Relaxed structures: Al5N4P

In Al5N4P, every P atom was replaced by As or Sb. Each began in the structure of Al5N4P, and the atoms and the lattice relaxed within its symmetry.

Al5N4P (I-4m2), relaxed in SCAN (VASP):
{"group": "I-4m2", "cell": {"a": 3.247, "c": 22.638}, "sites": [["Al", "2b", 0, 0, 0.5], ["Al", "4e", 0, 0, 0.0901], ["Al", "4e", 0, 0, 0.3186], ["N", "4f", 0, 0.5, 0.1351], ["N", "4f", 0, 0.5, 0.545], ["P", "2d", 0, 0.5, 0.75]]}

Al5N4P (I-4m2), relaxed in r2SCAN-L (VASP):
{"group": "I-4m2", "cell": {"a": 3.248, "c": 22.658}, "sites": [["Al", "2b", 0, 0, 0.5], ["Al", "4e", 0, 0, 0.0902], ["Al", "4e", 0, 0, 0.3184], ["N", "4f", 0, 0.5, 0.1353], ["N", "4f", 0, 0.5, 0.5451], ["P", "2d", 0, 0.5, 0.75]]}

Al5N4P (I-4m2), relaxed in HSE06 (our DFT code):
{"group": "I-4m2", "cell": {"a": 3.257, "c": 22.586}, "sites": [["Al", "2b", 0, 0, 0.5], ["Al", "4e", 0, 0, 0.0899], ["Al", "4e", 0, 0, 0.3187], ["N", "4f", 0, 0.5, 0.1349], ["N", "4f", 0, 0.5, 0.545], ["P", "2d", 0, 0.5, 0.75]]}

Al5N4P (I-4m2), relaxed in LDA (CP2K):
{"group": "I-4m2", "cell": {"a": 3.204, "c": 22.756}, "sites": [["Al", "2b", 0, 0, 0.5], ["Al", "4e", 0, 0, 0.0901], ["Al", "4e", 0, 0, 0.3195], ["N", "4f", 0, 0.5, 0.1353], ["N", "4f", 0, 0.5, 0.545], ["P", "2d", 0, 0.5, 0.75]]}

Al5N4As (I-4m2), relaxed in PBEsol (our DFT code):
{"group": "I-4m2", "cell": {"a": 3.238, "c": 23.458}, "sites": [["Al", "2b", 0, 0, 0.5], ["Al", "4e", 0, 0, 0.0883], ["Al", "4e", 0, 0, 0.3244], ["As", "2d", 0, 0.5, 0.75], ["N", "4f", 0, 0.5, 0.1327], ["N", "4f", 0, 0.5, 0.544]]}

Al5N4As (I-4m2), relaxed in r2SCAN-L (VASP):
{"group": "I-4m2", "cell": {"a": 3.246, "c": 23.221}, "sites": [["Al", "2b", 0, 0, 0.5], ["Al", "4e", 0, 0, 0.0885], ["Al", "4e", 0, 0, 0.3233], ["As", "2d", 0, 0.5, 0.75], ["N", "4f", 0, 0.5, 0.1328], ["N", "4f", 0, 0.5, 0.5441]]}

Al5N4As (I-4m2), relaxed in HSE06 (our DFT code):
{"group": "I-4m2", "cell": {"a": 3.252, "c": 23.14}, "sites": [["Al", "2b", 0, 0, 0.5], ["Al", "4e", 0, 0, 0.0883], ["Al", "4e", 0, 0, 0.3233], ["As", "2d", 0, 0.5, 0.75], ["N", "4f", 0, 0.5, 0.1327], ["N", "4f", 0, 0.5, 0.5441]]}

Al5N4As (I-4m2), relaxed in LDA (CP2K):
{"group": "I-4m2", "cell": {"a": 3.207, "c": 23.239}, "sites": [["Al", "2b", 0, 0, 0.5], ["Al", "4e", 0, 0, 0.0884], ["Al", "4e", 0, 0, 0.3241], ["As", "2d", 0, 0.5, 0.75], ["N", "4f", 0, 0.5, 0.1329], ["N", "4f", 0, 0.5, 0.5441]]}

Al5N4Sb (I-4m2), unstable to distortion according to a learned potential, relaxed in PBEsol (our DFT code):
{"group": "I-4m2", "cell": {"a": 3.094, "c": 28.139}, "sites": [["Al", "2b", 0, 0, 0.5], ["Al", "4e", 0, 0, 0.0779], ["Al", "4e", 0, 0, 0.3441], ["N", "4f", 0, 0.5, 0.1166], ["N", "4f", 0, 0.5, 0.5389], ["Sb", "2d", 0, 0.5, 0.75]]}

Al5N4Sb (I-4m2), unstable to distortion according to a learned potential, relaxed in SCAN (VASP):
{"group": "I-4m2", "cell": {"a": 3.094, "c": 28.115}, "sites": [["Al", "2b", 0, 0, 0.5], ["Al", "4e", 0, 0, 0.0774], ["Al", "4e", 0, 0, 0.3454], ["N", "4f", 0, 0.5, 0.1157], ["N", "4f", 0, 0.5, 0.5387], ["Sb", "2d", 0, 0.5, 0.75]]}

Al5N4Sb (I-4m2), unstable to distortion according to a learned potential, relaxed in r2SCAN-L (VASP):
{"group": "I-4m2", "cell": {"a": 3.096, "c": 28.1}, "sites": [["Al", "2b", 0, 0, 0.5], ["Al", "4e", 0, 0, 0.0776], ["Al", "4e", 0, 0, 0.345], ["N", "4f", 0, 0.5, 0.116], ["N", "4f", 0, 0.5, 0.5388], ["Sb", "2d", 0, 0.5, 0.75]]}

Al5N4Sb (I-4m2), unstable to distortion according to a learned potential, relaxed in HSE06 (our DFT code):
{"group": "I-4m2", "cell": {"a": 3.091, "c": 28.188}, "sites": [["Al", "2b", 0, 0, 0.5], ["Al", "4e", 0, 0, 0.0774], ["Al", "4e", 0, 0, 0.3453], ["N", "4f", 0, 0.5, 0.1159], ["N", "4f", 0, 0.5, 0.5387], ["Sb", "2d", 0, 0.5, 0.75]]}

Al5N4Sb (I-4m2), unstable to distortion according to a learned potential, relaxed in LDA (CP2K):
{"group": "I-4m2", "cell": {"a": 3.067, "c": 27.89}, "sites": [["Al", "2b", 0, 0, 0.5], ["Al", "4e", 0, 0, 0.0776], ["Al", "4e", 0, 0, 0.3445], ["N", "4f", 0, 0.5, 0.1162], ["N", "4f", 0, 0.5, 0.5388], ["Sb", "2d", 0, 0.5, 0.75]]}
